CaC6 (P63/mmc)

The starting structure is a calculated one from the Open Quantum Materials Database.

r2SCAN: meta-GGA DFT (our DFT code), gave the structure
PBEsol: plane-wave DFT (our DFT code), relaxed for itself
PET-OMat-S: machine-learned potential, relaxed for itself
HSE06: hybrid DFT (our DFT code), relaxed for itself

Computing times, on virtual CPUs of a shared AMD EPYC server
Method | k-points | One run
r2SCAN (our DFT code) | 9×9×4 | 42 s on 1 CPU
r2SCAN (VASP) | 9×9×4 | not given
PBEsol (our DFT code) | 9×9×4 | 28 s on 1 CPU
MGGAC (VASP) | 9×9×4 | not given
r2SCAN+D4 (our DFT code) | 9×9×4 | 26 s on 1 CPU
HSE06 (our DFT code) | 9×9×4 | 43 s on 6 CPUs
HSEsol (our DFT code) | 9×9×4 | 50 s on 6 CPUs
PET-OMat-S | n/a | under 1 s on 1 CPU
One run is the wall time to compute the 14-atom cell from scratch, at fixed geometry with those k-points, plus any analysis of its bands, orbitals and charges, which differs between methods.

The formation energy's elemental references include diamond-cubic C. HSE06 tends to make a metal's bands too wide and its moments too large, so a GGA is often nearer to measurement. The density of states is a broadened average over interpolated bands, and can be 20% or more from the value at the Fermi level itself. The k-mesh alone can make changes of about 3% in the density of states, so its trend here is hardly resolved.

Method | Formation energy (eV/atom) | Bulk modulus (GPa) | Density of states within 0.4 eV of E_F (states/eV per atom) | Shear modulus (GPa)
r2SCAN | −0.159 | n/a | 0.20 | n/a
PBEsol | −0.107 | 164 | 0.21 | 105
PET-OMat-S | −0.139 | 147 | n/a | 97
HSE06 | −0.067 | 161 | 0.18 | 104

A sample of this composition has been made, with a cell that fits R-3m (quoted by Walters et al., 2011).

At 0 K, PBEsol finds no imaginary vibration at the zone centre.

The crystal is hexagonal (P63/mmc). Its primitive cell in POSCAR format:
CaC6
1.0
4.3263 0 0
-2.1631 3.7467 0
0 0 8.9759
C Ca
12 2
Direct
0.3333 0 0
0.6667 0 0
0.3333 0.3333 0.5
0.6667 0.6667 0.5
0 0.3333 0
0 0.6667 0
0.6667 0 0.5
0.3333 0 0.5
0.6667 0.6667 0
0.3333 0.3333 0
0 0.6667 0.5
0 0.3333 0.5
0.3333 0.6667 0.25
0.6667 0.3333 0.75